Cubic MgYHgTl from first principles

The starting structure is a calculated one from the Alexandria database (agm001320306).

Structure relaxed by PBEsol in our DFT code. Relaxed separately: the machine-learned potential SevenNet-0.

Computing times, on virtual CPUs of a shared AMD EPYC server
Method | k-points | One run
PBEsol (our DFT code) | 7×7×7 | 19 s on 1 CPU
r2SCAN (VASP) | 7×7×7 | not given
HSE06 (our DFT code) | 3×3×3 | 22 s on 1 CPU
SevenNet-0 | n/a | under 1 s on 1 CPU
One run is the wall time to compute the 4-atom cell from scratch, at fixed geometry with those k-points, plus any analysis of its bands, orbitals and charges, which differs between methods. Semilocal runs correct the energies, forces and stresses of HSE06 (our DFT code) for a coarse k-mesh, and a single run's time leaves them out.

The crystal is cubic (F-43m). Its primitive cell in POSCAR format:
MgYHgTl
1.0
0 3.5979 3.5979
3.5979 0 3.5979
3.5979 3.5979 0
Mg Y Hg Tl
1 1 1 1
Direct
0.5 0.5 0.5
0 0 0
0.75 0.75 0.75
0.25 0.25 0.25

Property | PBEsol | SevenNet-0
Formation energy (eV/atom) | −0.440 | −0.366
Volume per atom (Å³) | 23.29 | 24.45
Bulk modulus (GPa) | 62 | 51
Shear modulus (GPa) | 22 | 9
Debye temperature from elasticity (K) | 179 | 120
Highest TO phonon at Γ (cm⁻¹) | 173 | 149

It has no band gap in PBEsol. It has none in HSE06 either.

At 0 K, PBEsol finds no imaginary vibration at the zone centre.